Computed properties of TlSbO4 (Cmmm)

The starting structure is a calculated one from the Open Quantum Materials Database.

How was it computed?
r2SCAN: meta-GGA DFT (VASP), gave the structure
G0W0@r2SCAN: many-body GW (VASP), at the r2SCAN geometry
PBEsol: plane-wave DFT (Quantum ESPRESSO), relaxed for itself

Computing times, on virtual CPUs of a shared Intel Xeon server
Method | k-points | One run
r2SCAN (VASP) | 5×5×8 | not given
r2SCAN (GPAW) | 5×5×8 | 1.8 min on 8 CPUs
PBEsol (Quantum ESPRESSO) | 5×5×8 | not given
MS2 (VASP) | 5×5×8 | not given
HSEsol (VASP) | 3×3×4 | not given
HSE06 (VASP) | 3×3×5 | not given
G0W0@r2SCAN (VASP) | 4×4×6 | not given
One run is the wall time to compute the 6-atom cell from scratch, at fixed geometry with those k-points, plus any analysis of its bands, orbitals and charges, which differs between methods. Semilocal runs correct the energies, forces and stresses of HSE06 (VASP) for a coarse k-mesh, and a single run's time leaves them out.

The G0W0@r2SCAN gap is rough, as its basis and k-mesh aren't fully converged. Spin-orbit coupling is left out of the properties listed below, though the crystal holds Sb and Tl.

Where are the atoms?
The crystal is orthorhombic (Cmmm). Its primitive cell in POSCAR format:
TlSbO4
1.0
3.4239 -3.6056 0
3.4239 3.6056 0
0 0 3.2153
O Sb Tl
4 1 1
Direct
0.2149 0.2149 0.5
0.7851 0.7851 0.5
0.6755 0.3245 0
0.3245 0.6755 0
0.5 0.5 0.5
0 0 0

Tl has 6 O at 2.18 to 2.34 Å; Sb has 6 O at 1.95 to 2.05 Å.

What does the calculation predict?
Band gap (eV): r2SCAN gives 0.26, G0W0@r2SCAN gives 1.03, PBEsol gives 0.00
Formation energy (eV/atom): r2SCAN gives −1.246, PBEsol gives −1.063
Volume per atom (Å³): r2SCAN gives 13.23, PBEsol gives 13.34
Highest TO phonon at Γ (cm⁻¹): PBEsol gives 687

The r2SCAN gap is so narrow that the bands may be crossed or inverted. In GPAW, r2SCAN gives a band gap of 0.38 eV.

What is known of its stability?
At 0 K, PBEsol finds it unstable, with imaginary vibration at the zone centre (down to 38i cm⁻¹).